Relaxed structures: RhNiCu3Al5

Biaxial strain was applied to RhNiCu3Al5 in the (100) plane. Positive strain is tensile. The atoms and the rest of the lattice relaxed, so that the only stress is the imposed one.

RhNiCu3Al5 (P4mm), relaxed in HSEsol:
{"group": "P4mm", "cell": {"a": 2.949, "c": 14.492}, "sites": [["Al", "1a", 0, 0, 0.2025], ["Al", "1a", 0, 0, 0.4029], ["Al", "1a", 0, 0, 0.6057], ["Al", "1a", 0, 0, 0.7907], ["Al", "1a", 0, 0, 0.9975], ["Cu", "1b", 0.5, 0.5, 0.0992], ["Cu", "1b", 0.5, 0.5, 0.5044], ["Cu", "1b", 0.5, 0.5, 0.8941], ["Ni", "1b", 0.5, 0.5, 0.7024], ["Rh", "1b", 0.5, 0.5, 0.3006]]}

RhNiCu3Al5 (P4mm), -2% biaxial strain in the (100) plane, relaxed in r2SCAN:
{"group": "Pmm2", "cell": {"a": 2.912, "b": 3.059, "c": 14.149}, "sites": [["Al", "1a", 0, 0, 0.0028], ["Al", "1a", 0, 0, 0.2054], ["Al", "1a", 0, 0, 0.3943], ["Al", "1a", 0, 0, 0.5973], ["Al", "1a", 0, 0, 0.8004], ["Cu", "1d", 0.5, 0.5, 0.104], ["Cu", "1d", 0.5, 0.5, 0.4954], ["Cu", "1d", 0.5, 0.5, 0.9029], ["Ni", "1d", 0.5, 0.5, 0.2973], ["Rh", "1d", 0.5, 0.5, 0.7001]]}

RhNiCu3Al5 (P4mm), -2% biaxial strain in the (100) plane, relaxed in PBEsol:
{"group": "Pmm2", "cell": {"a": 2.912, "b": 3.06, "c": 14.112}, "sites": [["Al", "1a", 0, 0, 0.0027], ["Al", "1a", 0, 0, 0.2053], ["Al", "1a", 0, 0, 0.3945], ["Al", "1a", 0, 0, 0.5974], ["Al", "1a", 0, 0, 0.8004], ["Cu", "1d", 0.5, 0.5, 0.104], ["Cu", "1d", 0.5, 0.5, 0.4955], ["Cu", "1d", 0.5, 0.5, 0.9028], ["Ni", "1d", 0.5, 0.5, 0.2974], ["Rh", "1d", 0.5, 0.5, 0.7001]]}

RhNiCu3Al5 (P4mm), -2% biaxial strain in the (100) plane, relaxed in HSE06:
{"group": "Pmm2", "cell": {"a": 2.913, "b": 3.062, "c": 14.318}, "sites": [["Al", "1a", 0, 0, 0.0022], ["Al", "1a", 0, 0, 0.2081], ["Al", "1a", 0, 0, 0.3945], ["Al", "1a", 0, 0, 0.5978], ["Al", "1a", 0, 0, 0.7979], ["Cu", "1d", 0.5, 0.5, 0.105], ["Cu", "1d", 0.5, 0.5, 0.4962], ["Cu", "1d", 0.5, 0.5, 0.9012], ["Ni", "1d", 0.5, 0.5, 0.2974], ["Rh", "1d", 0.5, 0.5, 0.6997]]}

RhNiCu3Al5 (P4mm), -2% biaxial strain in the (100) plane, relaxed in HSEsol:
{"group": "Pmm2", "cell": {"a": 2.89, "b": 3.038, "c": 14.202}, "sites": [["Al", "1a", 0, 0, 0.0024], ["Al", "1a", 0, 0, 0.2078], ["Al", "1a", 0, 0, 0.3944], ["Al", "1a", 0, 0, 0.5974], ["Al", "1a", 0, 0, 0.7985], ["Cu", "1d", 0.5, 0.5, 0.105], ["Cu", "1d", 0.5, 0.5, 0.4961], ["Cu", "1d", 0.5, 0.5, 0.9014], ["Ni", "1d", 0.5, 0.5, 0.2973], ["Rh", "1d", 0.5, 0.5, 0.6998]]}

RhNiCu3Al5 (P4mm), -1% biaxial strain in the (100) plane, relaxed in r2SCAN:
{"group": "Pmm2", "cell": {"a": 2.942, "b": 3.013, "c": 14.293}, "sites": [["Al", "1a", 0, 0, 0.0029], ["Al", "1a", 0, 0, 0.2056], ["Al", "1a", 0, 0, 0.394], ["Al", "1a", 0, 0, 0.5973], ["Al", "1a", 0, 0, 0.8004], ["Cu", "1d", 0.5, 0.5, 0.1043], ["Cu", "1d", 0.5, 0.5, 0.4953], ["Cu", "1d", 0.5, 0.5, 0.9028], ["Ni", "1d", 0.5, 0.5, 0.2972], ["Rh", "1d", 0.5, 0.5, 0.7001]]}

RhNiCu3Al5 (P4mm), -1% biaxial strain in the (100) plane, relaxed in PBEsol:
{"group": "Pmm2", "cell": {"a": 2.941, "b": 3.013, "c": 14.256}, "sites": [["Al", "1a", 0, 0, 0.0028], ["Al", "1a", 0, 0, 0.2055], ["Al", "1a", 0, 0, 0.3942], ["Al", "1a", 0, 0, 0.5974], ["Al", "1a", 0, 0, 0.8003], ["Cu", "1d", 0.5, 0.5, 0.1043], ["Cu", "1d", 0.5, 0.5, 0.4954], ["Cu", "1d", 0.5, 0.5, 0.9027], ["Ni", "1d", 0.5, 0.5, 0.2972], ["Rh", "1d", 0.5, 0.5, 0.7001]]}

RhNiCu3Al5 (P4mm), -1% biaxial strain in the (100) plane, relaxed in HSE06:
{"group": "Pmm2", "cell": {"a": 2.943, "b": 3.017, "c": 14.464}, "sites": [["Al", "1a", 0, 0, 0.0022], ["Al", "1a", 0, 0, 0.2093], ["Al", "1a", 0, 0, 0.3946], ["Al", "1a", 0, 0, 0.5975], ["Al", "1a", 0, 0, 0.7971], ["Cu", "1d", 0.5, 0.5, 0.1056], ["Cu", "1d", 0.5, 0.5, 0.496], ["Cu", "1d", 0.5, 0.5, 0.9006], ["Ni", "1d", 0.5, 0.5, 0.2976], ["Rh", "1d", 0.5, 0.5, 0.6995]]}

RhNiCu3Al5 (P4mm), -1% biaxial strain in the (100) plane, relaxed in HSEsol:
{"group": "Pmm2", "cell": {"a": 2.92, "b": 2.993, "c": 14.347}, "sites": [["Al", "1a", 0, 0, 0.0024], ["Al", "1a", 0, 0, 0.2089], ["Al", "1a", 0, 0, 0.3945], ["Al", "1a", 0, 0, 0.597], ["Al", "1a", 0, 0, 0.7978], ["Cu", "1d", 0.5, 0.5, 0.1056], ["Cu", "1d", 0.5, 0.5, 0.4959], ["Cu", "1d", 0.5, 0.5, 0.9009], ["Ni", "1d", 0.5, 0.5, 0.2975], ["Rh", "1d", 0.5, 0.5, 0.6995]]}

RhNiCu3Al5 (P4mm), +1% biaxial strain in the (100) plane, relaxed in r2SCAN:
{"group": "Pmm2", "cell": {"a": 2.929, "b": 3.001, "c": 14.582}, "sites": [["Al", "1a", 0, 0, 0.2001], ["Al", "1a", 0, 0, 0.4022], ["Al", "1a", 0, 0, 0.6064], ["Al", "1a", 0, 0, 0.794], ["Al", "1a", 0, 0, 0.997], ["Cu", "1d", 0.5, 0.5, 0.0974], ["Cu", "1d", 0.5, 0.5, 0.5048], ["Cu", "1d", 0.5, 0.5, 0.8954], ["Ni", "1d", 0.5, 0.5, 0.7027], ["Rh", "1d", 0.5, 0.5, 0.3]]}

RhNiCu3Al5 (P4mm), +1% biaxial strain in the (100) plane, relaxed in PBEsol:
{"group": "Pmm2", "cell": {"a": 2.929, "b": 3.001, "c": 14.544}, "sites": [["Al", "1a", 0, 0, 0.2], ["Al", "1a", 0, 0, 0.4022], ["Al", "1a", 0, 0, 0.6063], ["Al", "1a", 0, 0, 0.7942], ["Al", "1a", 0, 0, 0.9971], ["Cu", "1d", 0.5, 0.5, 0.0974], ["Cu", "1d", 0.5, 0.5, 0.5047], ["Cu", "1d", 0.5, 0.5, 0.8954], ["Ni", "1d", 0.5, 0.5, 0.7028], ["Rh", "1d", 0.5, 0.5, 0.2999]]}

RhNiCu3Al5 (P4mm), +1% biaxial strain in the (100) plane, relaxed in HSE06:
{"group": "Pmm2", "cell": {"a": 2.926, "b": 3.002, "c": 14.756}, "sites": [["Al", "1a", 0, 0, 0.2033], ["Al", "1a", 0, 0, 0.4021], ["Al", "1a", 0, 0, 0.6061], ["Al", "1a", 0, 0, 0.7905], ["Al", "1a", 0, 0, 0.9975], ["Cu", "1d", 0.5, 0.5, 0.0988], ["Cu", "1d", 0.5, 0.5, 0.5047], ["Cu", "1d", 0.5, 0.5, 0.8947], ["Ni", "1d", 0.5, 0.5, 0.7013], ["Rh", "1d", 0.5, 0.5, 0.3011]]}

RhNiCu3Al5 (P4mm), +1% biaxial strain in the (100) plane, relaxed in HSEsol:
{"group": "Pmm2", "cell": {"a": 2.906, "b": 2.979, "c": 14.637}, "sites": [["Al", "1a", 0, 0, 0.2026], ["Al", "1a", 0, 0, 0.4026], ["Al", "1a", 0, 0, 0.6061], ["Al", "1a", 0, 0, 0.7908], ["Al", "1a", 0, 0, 0.9973], ["Cu", "1d", 0.5, 0.5, 0.0986], ["Cu", "1d", 0.5, 0.5, 0.5048], ["Cu", "1d", 0.5, 0.5, 0.8946], ["Ni", "1d", 0.5, 0.5, 0.7016], ["Rh", "1d", 0.5, 0.5, 0.301]]}

RhNiCu3Al5 (P4mm), +2% biaxial strain in the (100) plane, relaxed in r2SCAN:
{"group": "Pmm2", "cell": {"a": 2.888, "b": 3.031, "c": 14.726}, "sites": [["Al", "1a", 0, 0, 0.2005], ["Al", "1a", 0, 0, 0.402], ["Al", "1a", 0, 0, 0.6065], ["Al", "1a", 0, 0, 0.7937], ["Al", "1a", 0, 0, 0.9971], ["Cu", "1d", 0.5, 0.5, 0.0972], ["Cu", "1d", 0.5, 0.5, 0.5049], ["Cu", "1d", 0.5, 0.5, 0.8956], ["Ni", "1d", 0.5, 0.5, 0.7021], ["Rh", "1d", 0.5, 0.5, 0.3003]]}

RhNiCu3Al5 (P4mm), +2% biaxial strain in the (100) plane, relaxed in PBEsol:
{"group": "Pmm2", "cell": {"a": 2.886, "b": 3.03, "c": 14.688}, "sites": [["Al", "1a", 0, 0, 0.2004], ["Al", "1a", 0, 0, 0.4019], ["Al", "1a", 0, 0, 0.6064], ["Al", "1a", 0, 0, 0.7939], ["Al", "1a", 0, 0, 0.9971], ["Cu", "1d", 0.5, 0.5, 0.0972], ["Cu", "1d", 0.5, 0.5, 0.5049], ["Cu", "1d", 0.5, 0.5, 0.8956], ["Ni", "1d", 0.5, 0.5, 0.7022], ["Rh", "1d", 0.5, 0.5, 0.3003]]}

RhNiCu3Al5 (P4mm), +2% biaxial strain in the (100) plane, relaxed in HSE06:
{"group": "Pmm2", "cell": {"a": 2.894, "b": 3.032, "c": 14.902}, "sites": [["Al", "1a", 0, 0, 0.2037], ["Al", "1a", 0, 0, 0.4013], ["Al", "1a", 0, 0, 0.6066], ["Al", "1a", 0, 0, 0.7905], ["Al", "1a", 0, 0, 0.9975], ["Cu", "1d", 0.5, 0.5, 0.0988], ["Cu", "1d", 0.5, 0.5, 0.5046], ["Cu", "1d", 0.5, 0.5, 0.8948], ["Ni", "1d", 0.5, 0.5, 0.701], ["Rh", "1d", 0.5, 0.5, 0.3012]]}

RhNiCu3Al5 (P4mm), +2% biaxial strain in the (100) plane, relaxed in HSEsol:
{"group": "Pmm2", "cell": {"a": 2.873, "b": 3.008, "c": 14.782}, "sites": [["Al", "1a", 0, 0, 0.2029], ["Al", "1a", 0, 0, 0.4018], ["Al", "1a", 0, 0, 0.6066], ["Al", "1a", 0, 0, 0.7909], ["Al", "1a", 0, 0, 0.9973], ["Cu", "1d", 0.5, 0.5, 0.0984], ["Cu", "1d", 0.5, 0.5, 0.5048], ["Cu", "1d", 0.5, 0.5, 0.8949], ["Ni", "1d", 0.5, 0.5, 0.7012], ["Rh", "1d", 0.5, 0.5, 0.3011]]}

RhNiCu3Al5 (P4mm), +2% biaxial strain in the (100) plane, other dimensions held, relaxed in r2SCAN:
{"group": "Pmm2", "cell": {"a": 2.972, "b": 3.031, "c": 14.726}, "sites": [["Al", "1a", 0, 0, 0.2011], ["Al", "1a", 0, 0, 0.4015], ["Al", "1a", 0, 0, 0.6064], ["Al", "1a", 0, 0, 0.7935], ["Al", "1a", 0, 0, 0.9973], ["Cu", "1d", 0.5, 0.5, 0.098], ["Cu", "1d", 0.5, 0.5, 0.5045], ["Cu", "1d", 0.5, 0.5, 0.8951], ["Ni", "1d", 0.5, 0.5, 0.7028], ["Rh", "1d", 0.5, 0.5, 0.2999]]}

RhNiCu3Al5 (P4mm), +2% biaxial strain in the (100) plane, other dimensions held, relaxed in PBEsol:
{"group": "Pmm2", "cell": {"a": 2.971, "b": 3.03, "c": 14.688}, "sites": [["Al", "1a", 0, 0, 0.2009], ["Al", "1a", 0, 0, 0.4014], ["Al", "1a", 0, 0, 0.6063], ["Al", "1a", 0, 0, 0.7937], ["Al", "1a", 0, 0, 0.9974], ["Cu", "1d", 0.5, 0.5, 0.098], ["Cu", "1d", 0.5, 0.5, 0.5044], ["Cu", "1d", 0.5, 0.5, 0.8951], ["Ni", "1d", 0.5, 0.5, 0.7028], ["Rh", "1d", 0.5, 0.5, 0.2999]]}

RhNiCu3Al5 (P4mm), +2% biaxial strain in the (100) plane, other dimensions held, relaxed in HSE06:
{"group": "Pmm2", "cell": {"a": 2.973, "b": 3.032, "c": 14.902}, "sites": [["Al", "1a", 0, 0, 0.2047], ["Al", "1a", 0, 0, 0.4013], ["Al", "1a", 0, 0, 0.606], ["Al", "1a", 0, 0, 0.7895], ["Al", "1a", 0, 0, 0.9978], ["Cu", "1d", 0.5, 0.5, 0.0996], ["Cu", "1d", 0.5, 0.5, 0.5043], ["Cu", "1d", 0.5, 0.5, 0.8943], ["Ni", "1d", 0.5, 0.5, 0.7013], ["Rh", "1d", 0.5, 0.5, 0.3012]]}

RhNiCu3Al5 (P4mm), +2% biaxial strain in the (100) plane, other dimensions held, relaxed in HSEsol:
{"group": "Pmm2", "cell": {"a": 2.949, "b": 3.008, "c": 14.782}, "sites": [["Al", "1a", 0, 0, 0.2039], ["Al", "1a", 0, 0, 0.4018], ["Al", "1a", 0, 0, 0.606], ["Al", "1a", 0, 0, 0.7899], ["Al", "1a", 0, 0, 0.9977], ["Cu", "1d", 0.5, 0.5, 0.0994], ["Cu", "1d", 0.5, 0.5, 0.5044], ["Cu", "1d", 0.5, 0.5, 0.8943], ["Ni", "1d", 0.5, 0.5, 0.7015], ["Rh", "1d", 0.5, 0.5, 0.301]]}
